Relaxed structures: InAl2N3

Biaxial strain was applied to InAl2N3 in the (001) plane. Positive strain is tensile. Indices refer to the conventional cell of the ordered crystal (Cc). The atoms and the rest of the lattice relaxed, so that the only stress is the imposed one.

InAl2N3 (Cc), relaxed in PBEsol (VASP):
{"group": "Cc", "cell": {"a": 9.738, "b": 5.639, "c": 6.108, "beta": 121.47}, "sites": [["Al", "4a", 0.084, 0.079, 0.4939], ["Al", "4a", 0.4155, 0.0827, 0.5086], ["In", "4a", 0.248, 0.4088, 0.9939], ["N", "4a", 0.0267, 0.4026, 0.382], ["N", "4a", 0.2064, 0.0497, 0.8608], ["N", "4a", 0.3995, 0.3976, 0.4007]]}

InAl2N3 (Cc), -0.75% biaxial strain in the (001) plane, relaxed in PBEsol (VASP):
{"group": "Cc", "cell": {"a": 9.665, "b": 5.597, "c": 6.116, "beta": 121.13}, "sites": [["Al", "4a", 0.0843, 0.0794, 0.4946], ["Al", "4a", 0.4157, 0.0824, 0.5092], ["In", "4a", 0.2485, 0.4088, 0.9964], ["N", "4a", 0.0262, 0.4027, 0.3802], ["N", "4a", 0.206, 0.0498, 0.8594], ["N", "4a", 0.3992, 0.3977, 0.4002]]}

InAl2N3 (Cc), -1.5% biaxial strain in the (001) plane, relaxed in PBEsol (VASP):
{"group": "Cc", "cell": {"a": 9.592, "b": 5.554, "c": 6.123, "beta": 120.78}, "sites": [["Al", "4a", 0.0841, 0.418, 0.9903], ["Al", "4a", 0.4153, 0.4202, 0.0049], ["In", "4a", 0.2509, 0.0914, 0.501], ["N", "4a", 0.101, 0.1021, 0.1002], ["N", "4a", 0.2944, 0.45, 0.6421], ["N", "4a", 0.4743, 0.0971, 0.1216]]}

InAl2N3 (Cc), -2.25% biaxial strain in the (001) plane, relaxed in PBEsol (VASP):
{"group": "Cc", "cell": {"a": 9.519, "b": 5.512, "c": 6.13, "beta": 120.44}, "sites": [["Al", "4a", 0.0838, 0.4183, 0.9898], ["Al", "4a", 0.415, 0.4197, 0.0044], ["In", "4a", 0.2504, 0.0916, 0.4983], ["N", "4a", 0.1012, 0.1018, 0.1005], ["N", "4a", 0.2948, 0.4499, 0.6436], ["N", "4a", 0.4748, 0.0968, 0.1234]]}

InAl2N3 (Cc), -2.25% biaxial strain in the (001) plane, other dimensions held, relaxed in PBEsol (VASP):
{"group": "Cc", "cell": {"a": 9.519, "b": 5.512, "c": 6.071, "beta": 120.89}, "sites": [["Al", "4a", 0.0839, 0.418, 0.9894], ["Al", "4a", 0.4153, 0.42, 0.0053], ["In", "4a", 0.2512, 0.0919, 0.5018], ["N", "4a", 0.1009, 0.1022, 0.1], ["N", "4a", 0.2945, 0.4506, 0.6427], ["N", "4a", 0.4743, 0.097, 0.1208]]}
